Relaxed structures: KNbO3

In KNbO3, one Nb atom in 7 was replaced by Hf or Re. All runs used one cell of 35 atoms, in which the atoms and the lattice relaxed.

Hf substituting for Nb in KNbO3 (R3m), 1 in 7, spin-polarized, relaxed in PBEsol (Quantum ESPRESSO):
{"group": "R3", "cell": {"a": 15.019, "c": 6.957}, "sites": [["Hf", "3a", 0, 0, 0.0057], ["K", "3a", 0, 0, 0.5091], ["K", "9b", 0.0472, 0.8082, 0.1735], ["K", "9b", 0.1431, 0.4283, 0.5061], ["Nb", "9b", 0.0457, 0.8102, 0.6677], ["Nb", "9b", 0.1419, 0.4277, 0.9983], ["O", "9b", 0.0232, 0.4037, 0.8527], ["O", "9b", 0.0246, 0.9009, 0.8432], ["O", "9b", 0.07, 0.7133, 0.5153], ["O", "9b", 0.073, 0.2161, 0.516], ["O", "9b", 0.1213, 0.0233, 0.1882], ["O", "9b", 0.1663, 0.3346, 0.8499], ["O", "9b", 0.1898, 0.7387, 0.1823]]}

Re substituting for Nb in KNbO3 (R3m), 1 in 7, relaxed in PBEsol (Quantum ESPRESSO):
{"group": "R3", "cell": {"a": 14.856, "c": 6.883}, "sites": [["K", "3a", 0, 0, 0.4887], ["K", "9b", 0.0477, 0.2382, 0.1559], ["K", "9b", 0.1428, 0.7144, 0.4885], ["Nb", "9b", 0.0483, 0.2387, 0.6549], ["Nb", "9b", 0.1429, 0.7149, 0.9899], ["O", "9b", 0.0229, 0.1153, 0.8275], ["O", "9b", 0.0236, 0.6183, 0.8198], ["O", "9b", 0.0714, 0.8583, 0.4889], ["O", "9b", 0.072, 0.357, 0.4907], ["O", "9b", 0.1152, 0.0923, 0.1497], ["O", "9b", 0.1667, 0.8333, 0.8219], ["O", "9b", 0.1916, 0.4535, 0.1549], ["Re", "3a", 0, 0, 0.9888]]}
